Relaxed structures: GaAlTeS

In GaAlTeS, a fraction x of the Te atoms was replaced by Se. Every composition used one cell of 16 atoms with 4 of these sites, and the atoms and the lattice relaxed.

GaAlTeS (P3m1), relaxed in HSE06+D3 (VASP):
{"group": "P3m1", "cell": {"a": 3.832, "c": 8.342}, "sites": [["Al", "1a", 0, 0, 0.7145], ["Ga", "1a", 0, 0, 0.0109], ["S", "1c", "2/3", "1/3", 0.6079], ["Te", "1b", "1/3", "2/3", 0.1753]]}

GaAlTeS (P3m1), relaxed in rev-vdW-DF2 (VASP):
{"group": "P3m1", "cell": {"a": 3.865, "c": 8.097}, "sites": [["Al", "1a", 0, 0, 0.2907], ["Ga", "1a", 0, 0, 0.9851], ["S", "1c", "2/3", "1/3", 0.4022], ["Te", "1b", "1/3", "2/3", 0.8134]]}

Ga4Al4Te3SeS4 (P3m1), relaxed in rev-vdW-DF2 (VASP):
{"group": "P3m1", "cell": {"a": 7.641, "c": 8.087}, "sites": [["Al", "1b", "1/3", "2/3", 0.2923], ["Al", "3d", 0.3311, 0.1656, 0.2882], ["Ga", "1b", "1/3", "2/3", 0.9861], ["Ga", "3d", 0.3257, 0.1629, 0.9817], ["S", "1c", "2/3", "1/3", 0.3982], ["S", "3d", 0.1662, 0.3324, 0.4057], ["Se", "1a", 0, 0, 0.8331], ["Te", "3d", 0.0013, 0.5006, 0.8097]]}

Ga4Al4Te3SeS4 (P3m1), relaxed in r2SCAN+D3(BJ) (VASP):
{"group": "P3m1", "cell": {"a": 7.584, "c": 8.128}, "sites": [["Al", "1b", "1/3", "2/3", 0.2899], ["Al", "3d", 0.3311, 0.1655, 0.2865], ["Ga", "1b", "1/3", "2/3", 0.9873], ["Ga", "3d", 0.3252, 0.1626, 0.9837], ["S", "1c", "2/3", "1/3", 0.393], ["S", "3d", 0.1663, 0.3327, 0.4006], ["Se", "1a", 0, 0, 0.8383], ["Te", "3d", 0.0009, 0.5005, 0.815]]}

Ga2Al2TeSeS2 (Pm), relaxed in HSE06+D3 (VASP):
{"group": "Pm", "cell": {"a": 6.482, "b": 3.755, "c": 8.298, "beta": 90.47}, "sites": [["Al", "1a", 0.9995, 0, 0.282], ["Al", "1b", 0.5026, 0.5, 0.2842], ["Ga", "1a", 0.9929, 0, 0.9829], ["Ga", "1b", 0.5052, 0.5, 0.9852], ["S", "1a", 0.6692, 0, 0.3982], ["S", "1b", 0.1683, 0.5, 0.3931], ["Se", "1b", 0.8304, 0.5, 0.8419], ["Te", "1a", 0.3318, 0, 0.8151]]}

Ga2Al2TeSeS2 (Pm), relaxed in rev-vdW-DF2 (VASP):
{"group": "Pm", "cell": {"a": 6.53, "b": 3.784, "c": 8.057, "beta": 90.47}, "sites": [["Al", "1a", 0.9987, 0, 0.2863], ["Al", "1b", 0.5034, 0.5, 0.2901], ["Ga", "1a", 0.9922, 0, 0.9782], ["Ga", "1b", 0.5061, 0.5, 0.9821], ["S", "1a", 0.6696, 0, 0.4099], ["S", "1b", 0.1677, 0.5, 0.4021], ["Se", "1b", 0.8301, 0.5, 0.8292], ["Te", "1a", 0.3322, 0, 0.8047]]}

Ga2Al2TeSeS2 (Pm), relaxed in r2SCAN+D3(BJ) (VASP):
{"group": "Pm", "cell": {"a": 6.482, "b": 3.756, "c": 8.09, "beta": 90.46}, "sites": [["Al", "1a", 0.9986, 0, 0.2846], ["Al", "1b", 0.5029, 0.5, 0.2884], ["Ga", "1a", 0.9925, 0, 0.9797], ["Ga", "1b", 0.5064, 0.5, 0.9837], ["S", "1a", 0.6692, 0, 0.4048], ["S", "1b", 0.1674, 0.5, 0.3975], ["Se", "1b", 0.8304, 0.5, 0.8346], ["Te", "1a", 0.3326, 0, 0.8095]]}

Ga4Al4TeSe3S4 (P3m1), relaxed in rev-vdW-DF2 (VASP):
{"group": "P3m1", "cell": {"a": 7.47, "c": 7.997}, "sites": [["Al", "1a", 0, 0, 0.2847], ["Al", "3d", 0.0025, 0.5013, 0.2888], ["Ga", "1a", 0, 0, 0.974], ["Ga", "3d", 0.0066, 0.5033, 0.978], ["S", "1b", "1/3", "2/3", 0.4151], ["S", "3d", 0.3322, 0.1661, 0.4071], ["Se", "3d", 0.1672, 0.3345, 0.8238], ["Te", "1c", "2/3", "1/3", 0.7988]]}

Ga4Al4TeSe3S4 (P3m1), relaxed in r2SCAN+D3(BJ) (VASP):
{"group": "P3m1", "cell": {"a": 7.416, "c": 8.03}, "sites": [["Al", "1a", 0, 0, 0.2839], ["Al", "3d", 0.0022, 0.5011, 0.2868], ["Ga", "1a", 0, 0, 0.9766], ["Ga", "3d", 0.0063, 0.5031, 0.9791], ["S", "1b", "1/3", "2/3", 0.4094], ["S", "3d", 0.3325, 0.1663, 0.4025], ["Se", "3d", 0.167, 0.3341, 0.8293], ["Te", "1c", "2/3", "1/3", 0.8028]]}

GaAlSeS (P3m1), relaxed in HSE06+D3 (VASP):
{"group": "P3m1", "cell": {"a": 3.668, "c": 8.11}, "sites": [["Al", "1a", 0, 0, 0.7165], ["Ga", "1a", 0, 0, 0.0234], ["S", "1c", "2/3", "1/3", 0.5964], ["Se", "1b", "1/3", "2/3", 0.1723]]}

GaAlSeS (P3m1), relaxed in rev-vdW-DF2 (VASP):
{"group": "P3m1", "cell": {"a": 3.695, "c": 7.899}, "sites": [["Al", "1a", 0, 0, 0.2882], ["Ga", "1a", 0, 0, 0.973], ["S", "1c", "2/3", "1/3", 0.4134], ["Se", "1b", "1/3", "2/3", 0.8168]]}

GaAlSeS (P3m1), relaxed in r2SCAN+D3(BJ) (VASP):
{"group": "P3m1", "cell": {"a": 3.667, "c": 7.924}, "sites": [["Al", "1a", 0, 0, 0.7134], ["Ga", "1a", 0, 0, 0.0257], ["S", "1c", "2/3", "1/3", 0.5912], ["Se", "1b", "1/3", "2/3", 0.1783]]}
